Computed properties of La2FeIrPd2Sb4 (P21/m)

La2FeIrPd2Sb4 was derived from LaCoPdSb2 (P4/nmm) by replacing Co by Ir, then making a 2 + 2 superlattice of Ir and Fe (100) planes (on the ordered crystal's own axes).

Structure relaxed by r2SCAN in the program VASP. Also run on that structure: mTASK (VASP). Relaxed separately: PBEsol (VASP) and the machine-learned potential MACE-MPA-0.

Computing times, on virtual CPUs of a shared Intel Xeon server
Method | k-points | One run
r2SCAN (VASP) | 6×3×3 | not given
r2SCAN (GPAW) | 6×3×3 | 4.8 h on 8 CPUs
PBEsol (VASP) | 6×3×3 | not given
mTASK (VASP) | 6×3×3 | not given
MACE-MPA-0 | n/a | under 1 s on 1 CPU
One run is the wall time to compute the 20-atom cell from scratch, at fixed geometry with those k-points, plus any analysis of its bands, orbitals and charges, which differs between methods.

The properties listed below are for a state with no moment on Fe. mTASK is a more strongly nonlocal form of the meta-GGA TASK, made for the gaps of low-dimensional materials. The density of states is a broadened average over interpolated bands, and can be 20% or more from the value at the Fermi level itself. A review of the runs doubts the density of states from r2SCAN (VASP), PBEsol (VASP) and mTASK (VASP), as the k-mesh, or the interpolation on it, may be too coarse.

Method | Formation energy (eV/atom) | Volume per atom (Å³) | Bulk modulus (GPa) | Density of states within 0.4 eV of E_F (states/eV per atom)
r2SCAN | −0.770 | 21.77 | n/a | 0.54
PBEsol | −0.762 | 21.17 | n/a | 0.59
MACE-MPA-0 | −0.746 | 22.09 | 98 | n/a
mTASK | n/a | n/a | n/a | 0.47

It has no band gap in r2SCAN.

At 0 K, MACE-MPA-0 finds no imaginary vibration in a supercell of 40 atoms.

Monoclinic, P21/m (No. 11), with a = 9.190 Å, b = 4.601 Å, c = 10.297 Å, β = 90.2°
Fe 2e (0.376, 1/4, 0.6117)
Ir 2e (0.124, 3/4, 0.3826)
Pd 2e (0.136, 1/4, 0.9958), 2e (0.622, 1/4, 0.0045)
Sb 2e (0.133, 1/4, 0.5046), 2e (0.619, 1/4, 0.4953), 2e (0.380, 1/4, 0.8502), 2e (0.124, 3/4, 0.1310)
La 2e (0.371, 1/4, 0.2496), 2e (0.877, 1/4, 1/4)